Relaxed structures: Si3C2Ge

Films of Si3C2Ge with (100) faces were cut to different thicknesses. Each has the bulk's composition, and bare surfaces. Indices refer to the conventional cell of the ordered crystal (I-4m2). The in-plane lattice was held at the bulk's, and all atoms relaxed.

The (100) surface of Si3C2Ge (I-4m2), 4.9 Å film, relaxed in PBEsol (VASP):
18
Lattice="3.2611 0 0 0 14.8007 0 0 0 16.261" pbc="T T F"
Ge 1.631 7.63 5.807
C 1.631 11.816 6.534
Si 0 1.863 6.632
C 1.631 2.683 6.595
Si 0 11.039 6.782
Si 0 6.23 6.865
Si 1.631 3.758 8.13
C 0 4.843 8.13
Si 1.631 8.612 8.13
C 0 9.677 8.13
Si 1.631 12.796 8.13
Ge 0 14.702 8.13
Si 0 6.23 9.396
Si 0 11.039 9.479
Si 0 1.863 9.629
C 1.631 2.683 9.666
C 1.631 11.816 9.727
Ge 1.631 7.63 10.454

The (100) surface of Si3C2Ge (I-4m2), 6.5 Å film, relaxed in PBEsol (VASP):
24
Lattice="3.2611 0 0 0 14.8007 0 0 0 17.8915" pbc="T T F"
Ge 1.631 7.521 6.117
C 1.631 11.616 6.316
Si 0 2.025 6.514
C 1.631 2.814 6.69
Si 0 10.907 6.71
Si 0 6.426 7.48
Si 1.631 12.912 7.607
Ge 0 14.727 7.58
Si 1.631 3.801 8.253
Si 1.631 8.769 8.268
C 0 9.843 8.255
C 0 4.843 8.481
C 1.631 12.244 9.411
Si 0 1.369 9.623
C 1.631 2.442 9.637
Si 0 11.201 9.638
Si 0 5.511 10.285
Ge 1.631 7.327 10.311
Si 1.631 13.826 10.412
Si 1.631 3.507 11.182
C 0 10.214 11.201
Si 1.631 9.425 11.378
C 0 4.216 11.575
Ge 0 0.121 11.774

The (100) surface of Si3C2Ge (I-4m2), 8.2 Å film, relaxed in PBEsol (VASP):
30
Lattice="3.2611 0 0 0 14.8007 0 0 0 19.522" pbc="T T F"
Ge 1.631 7.509 5.72
Si 0 1.821 6.588
C 1.631 11.945 6.565
C 1.631 2.618 6.658
Si 0 11.218 6.85
Si 0 6.404 7.117
Si 1.631 8.793 7.858
Ge 0 14.746 8.01
Si 1.631 3.76 8.092
C 0 4.803 8.14
C 0 9.826 8.119
Si 1.631 12.918 8.126
Si 0 1.694 9.761
C 1.631 2.75 9.761
Si 0 5.738 9.761
Ge 1.631 7.42 9.761
Si 0 10.844 9.761
C 1.631 11.941 9.761
Si 1.631 3.76 11.43
C 0 4.803 11.382
C 0 9.826 11.403
Si 1.631 12.918 11.395
Ge 0 14.746 11.512
Si 1.631 8.793 11.664
Si 0 6.404 12.405
Si 0 11.218 12.672
Si 0 1.821 12.934
C 1.631 2.618 12.864
C 1.631 11.945 12.957
Ge 1.631 7.509 13.802

The (100) surface of Si3C2Ge (I-4m2), 9.8 Å film, relaxed in PBEsol (VASP):
36
Lattice="3.2611 0 0 0 14.8007 0 0 0 21.1525" pbc="T T F"
Ge 1.631 7.404 5.785
C 1.631 11.816 6.438
Si 0 1.99 6.638
C 1.631 2.794 6.745
Si 0 11.116 6.786
Si 0 6.47 7.329
Ge 0 14.721 7.749
Si 1.631 8.729 7.904
Si 1.631 12.912 7.915
C 0 9.791 8.134
Si 1.631 3.874 8.237
C 0 4.893 8.386
Si 0 1.65 9.553
C 1.631 11.995 9.598
Si 0 10.922 9.671
C 1.631 2.672 9.76
Ge 1.631 7.42 9.897
Si 0 5.737 10.077
Si 1.631 13.137 11.076
Ge 0 0.02 11.255
C 0 10.072 11.392
Si 1.631 3.521 11.481
C 0 4.595 11.555
Si 1.631 9.05 11.6
C 1.631 12.293 12.767
Si 0 11.274 12.915
C 1.631 2.391 13.019
Si 0 1.329 13.249
Si 0 5.511 13.238
Ge 1.631 7.321 13.403
Si 1.631 13.871 13.823
Si 1.631 3.716 14.367
C 0 10.194 14.407
Si 1.631 9.39 14.514
C 0 4.416 14.714
Ge 0 0.004 15.367
